Orthorhombic Mg2CoBiO6 from first principles

The starting structure is that of Mg2BiAsO6 (Cmcm), with As replaced by Co.

Method
VASP relaxed the atoms and the lattice in PBE+U, with PBE PAW potentials (O, Mg, Co, Bi), a 520 eV cutoff, Gaussian smearing of 0.05 eV, U = 3.32 eV on Co d and 4×4×4 k-points along the computed cell's own vectors. r2SCAN was run once at that geometry, with no U, from the same starting spins. The spins are collinear and spin–orbit coupling is left out, so no moment has an orbital part. An atom's moment is the part within a sphere round it, so the atoms' moments needn't add up to the cell's. In a test, such moments on V to Ni lay typically 0.2 to 0.4 μB from measured ordered moments. In a test, a search of spin orders like the one below ended with antiparallel spins for three in four known antiferromagnets, and with parallel ones for seven in eight ferromagnets.

Computing times, on virtual CPUs of a shared Intel Xeon server
Method | k-points | Work | Runs | Total CPU time
PBE+U (VASP) | 4×4×4 | 1 cell of 20 atoms, relaxed | 29 | 11 h
r2SCAN (VASP) | 4×4×4 | 1 cell of 20 atoms, fixed geometry | 1 | 32 min
A total includes any relaxation, mostly from another method's geometry, and further runs for band edges, spin states, other properties or references, whose cells and meshes can differ.

The PBE+U formation energy is against the pure elements, each relaxed by the same method but with no U on Co. It includes the fitted corrections of Wang et al. (2021) that the Materials Project uses: −0.687 eV for each O and −1.638 eV for each Co. In a test on known compounds, such values lay typically 0.05 eV per atom from measured enthalpies, and over 0.18 in one case of ten. It doesn't show whether the crystal is stable against other compounds.

Structure
The crystal is orthorhombic (Cmcm). Its 20-atom cell in POSCAR format:
Mg2CoBiO6
1.0
4.0279 -5.8748 0
4.0279 5.8748 0
0 0 5.5828
O Mg Co Bi
12 4 2 2
Direct
0.8811 0.1189 0.021
0.4456 0.9335 0.25
0.3316 0.3316 0
0.0665 0.5544 0.25
0.1189 0.8811 0.521
0.6684 0.6684 0
0.3316 0.3316 0.5
0.9335 0.4456 0.75
0.6684 0.6684 0.5
0.8811 0.1189 0.479
0.1189 0.8811 0.979
0.5544 0.0665 0.75
0.7122 0.8968 0.25
0.8968 0.7122 0.75
0.1032 0.2878 0.25
0.2878 0.1032 0.75
0.1925 0.8075 0.25
0.8075 0.1925 0.75
0.5982 0.4018 0.25
0.4018 0.5982 0.75

Spin moments in μB, in the same order of atoms:
PBE+U: −0.21 0.35 0.00 0.35 0.21 0.00 0.00 −0.35 0.00 −0.21 0.21 −0.35 0.00 0.00 0.00 0.00 2.39 −2.39 0.01 −0.01
r2SCAN: −0.23 0.39 0.00 0.39 0.23 0.00 0.00 −0.39 0.00 −0.23 0.23 −0.39 0.00 0.00 0.00 0.00 2.35 −2.35 0.01 −0.01

Results
Property | Method and value
Net spin moment of the 20-atom cell | PBE+U gives 0.00 μB, r2SCAN gives 0.00 μB
Formation energy | PBE+U gives −1.897 eV/atom
Volume | PBE+U gives 13.21 Å³ per atom

In PBE+U the state given has antiparallel spins that cancel, and a gap at the computed k-points. Its spins started with sizes of 4 μB on Co. The crystal was first relaxed from a start with parallel spins, and one other pattern of signs was then tried at that geometry. That lay 32 meV per atom of Co below the first state, so it was relaxed in its turn and is the one given. The first had parallel spins, with a net moment of 8.00 μB for this cell. An order that wasn't tried may lie lower. The same was done from low starting moments on Co, which ended 11 meV per atom higher, with no moment on Co. The relaxation kept the symmetry of the atoms and their starting spins. Any distortions of under 0.02 Å were then averaged out.